Relaxed structures: TiPdGe

In TiPdGe, one Pd atom in 9 was replaced by Fe, Sb or Pb. All runs used one cell of 27 atoms, in which the atoms and the lattice relaxed.

Fe substituting for Pd in TiPdGe (P-62m), 1 in 9, spin-polarized, relaxed in r2SCAN:
27
Lattice="6.5672 0 3.7006 -3.2834 5.7054 3.7002 -3.2834 -5.7054 3.7002" pbc="T T T"
Ti -1.346 -2.349 3.696
Ge 0.076 0 3.701
Ti 2.774 0 3.66
Ti -1.346 2.349 3.696
Pd -2.422 -4.231 5.514
Ge -3.289 -1.915 5.543
Pd -1.723 0 5.471
Ge -3.289 1.915 5.543
Pd -2.422 4.231 5.514
Ge 0.028 -3.831 5.551
Ge 3.279 -1.901 5.552
Pd 0.829 -1.476 5.6
Pd 4.867 0 5.606
Pd 0.829 1.476 5.6
Ge 3.279 1.901 5.552
Ge 0.028 3.831 5.551
Ti 1.923 -3.382 7.374
Ti -1.375 -2.358 7.426
Ti -3.787 0 7.435
Ge -0.122 0 7.43
Ti 2.664 0 7.401
Ti -1.375 2.358 7.426
Ti 1.923 3.382 7.374
Pd 0.844 -1.472 9.239
Pd 0.844 1.472 9.239
Fe -1.657 0 9.292
Ge -0.026 0 11.079

Fe substituting for Pd in TiPdGe (P-62m), 1 in 9, spin-polarized, relaxed in PBEsol:
27
Lattice="6.5355 0 3.6249 -3.2613 5.7126 3.6135 -3.2613 -5.7126 3.6135" pbc="T T T"
Pd -1.651 0 2.109
Ti -1.313 -2.411 3.582
Ti 2.906 0 3.625
Ti -1.313 2.411 3.582
Ge 0.315 0 3.692
Pd -1.707 0 5.051
Pd -2.39 -4.258 5.348
Pd -2.39 4.258 5.348
Ge 0.046 -3.844 5.433
Ge -3.27 -1.929 5.371
Ge -3.27 1.929 5.371
Ge 0.046 3.844 5.433
Ge 3.281 -1.911 5.453
Ge 3.281 1.911 5.453
Pd 0.806 -1.462 5.717
Pd 0.806 1.462 5.717
Ge -6.42 0 7.127
Ti 1.964 -3.485 7.215
Ti -3.62 0 7.216
Ti 2.576 0 7.226
Ti 1.964 3.485 7.215
Ti -1.417 -2.494 7.262
Ge -0.595 0 7.256
Ti -1.417 2.494 7.262
Pd 0.812 -1.454 8.794
Pd 0.812 1.454 8.794
Fe -1.712 0 9.305

Sb substituting for Pd in TiPdGe (P-62m), 1 in 9, relaxed in r2SCAN:
27
Lattice="6.6953 0 3.7818 -3.3535 5.6467 3.7925 -3.3535 -5.6467 3.7925" pbc="T T T"
Ge 0.25 0 0.156
Pd 0.767 -1.514 2.04
Pd 0.767 1.514 2.04
Ti -1.455 -2.369 3.771
Ge -0.16 0 3.808
Ti 2.714 0 3.766
Ti -1.455 2.369 3.771
Pd 0.923 -1.508 5.55
Pd 0.923 1.508 5.55
Ge 3.359 -1.9 5.644
Pd 4.964 0 5.564
Ge 3.359 1.9 5.644
Ge -0.198 -3.674 5.727
Ge -3.384 -1.84 5.679
Pd -1.723 0 5.747
Ge -3.384 1.84 5.679
Ge -0.198 3.674 5.727
Ge 0.266 0 7.41
Ti 2.874 0 7.529
Ti 1.967 -3.328 7.562
Ti -1.4 -2.178 7.604
Ti -3.873 0 7.64
Ti -1.4 2.178 7.604
Ti 1.967 3.328 7.562
Pd 0.869 -1.435 9.464
Sb -1.668 0 9.532
Pd 0.869 1.435 9.464

Sb substituting for Pd in TiPdGe (P-62m), 1 in 9, relaxed in PBEsol:
27
Lattice="6.6522 0 3.7468 -3.333 5.6185 3.7595 -3.333 -5.6185 3.7595" pbc="T T T"
Ge 0.244 0 0.149
Pd 0.765 -1.498 2.022
Pd 0.765 1.498 2.022
Ti -1.45 -2.358 3.737
Ti 2.693 0 3.736
Ti -1.45 2.358 3.737
Ge -0.169 0 3.772
Pd 0.91 -1.489 5.503
Pd 4.934 0 5.507
Pd 0.91 1.489 5.503
Ge 3.337 -1.892 5.59
Ge -3.36 -1.833 5.633
Ge -3.36 1.833 5.633
Ge 3.337 1.892 5.59
Ge -0.191 -3.654 5.674
Pd -1.709 0 5.709
Ge -0.191 3.654 5.674
Ge 0.255 0 7.353
Ti 1.953 -3.303 7.492
Ti -1.392 -2.182 7.539
Ti 2.86 0 7.46
Ti -1.392 2.182 7.539
Ti 1.953 3.303 7.492
Ti -3.849 0 7.57
Pd 0.865 -1.421 9.378
Sb -1.669 0 9.445
Pd 0.865 1.421 9.378

Pb substituting for Pd in TiPdGe (P-62m), 1 in 9, relaxed in r2SCAN:
27
Lattice="6.7597 0 3.6858 -3.4114 5.6989 3.7432 -3.4114 -5.6989 3.7432" pbc="T T T"
Ge 0.342 0 0.234
Pd 0.747 -1.503 2.229
Pd 0.747 1.503 2.229
Ge -0.623 0 3.708
Ti 2.652 0 3.675
Ti -1.579 -2.473 3.785
Ti -1.579 2.473 3.785
Pd 0.892 -1.494 5.204
Pd 4.956 0 5.158
Pd 0.892 1.494 5.204
Ge 3.373 -1.93 5.516
Ge 3.373 1.93 5.516
Ge -0.197 -3.711 5.628
Ge -0.197 3.711 5.628
Ge -3.454 -1.866 5.655
Ge -3.454 1.866 5.655
Pd -1.781 0 5.855
Ge 0.422 0 7.191
Ti 1.939 -3.245 7.398
Ti -1.334 -2.203 7.447
Ti 3.022 0 7.389
Ti -1.334 2.203 7.447
Ti 1.939 3.245 7.398
Ti -3.978 0 7.605
Pd 0.87 -1.44 9.301
Pd 0.87 1.44 9.301
Pb -1.622 0 9.372

Pb substituting for Pd in TiPdGe (P-62m), 1 in 9, relaxed in PBEsol:
27
Lattice="6.7245 0 3.6516 -3.39 5.6732 3.7017 -3.39 -5.6732 3.7017" pbc="T T T"
Ge 0.333 0 0.232
Pd 0.754 -1.501 2.201
Pd 0.754 1.501 2.201
Ti 2.648 0 3.636
Ti -1.573 -2.454 3.739
Ge -0.592 0 3.671
Ti -1.573 2.454 3.739
Pd 4.935 0 5.138
Pd 0.888 -1.487 5.155
Pd 0.888 1.487 5.155
Ge 3.358 -1.922 5.455
Ge 3.358 1.922 5.455
Ge -0.185 -3.692 5.562
Ge -3.432 -1.856 5.598
Ge -3.432 1.856 5.598
Ge -0.185 3.692 5.562
Pd -1.771 0 5.782
Ge 0.406 0 7.12
Ti 1.94 -3.233 7.323
Ti 2.999 0 7.314
Ti 1.94 3.233 7.323
Ti -1.323 -2.193 7.369
Ti -1.323 2.193 7.369
Ti -3.954 0 7.518
Pd 0.87 -1.425 9.203
Pd 0.87 1.425 9.203
Pb -1.624 0 9.276
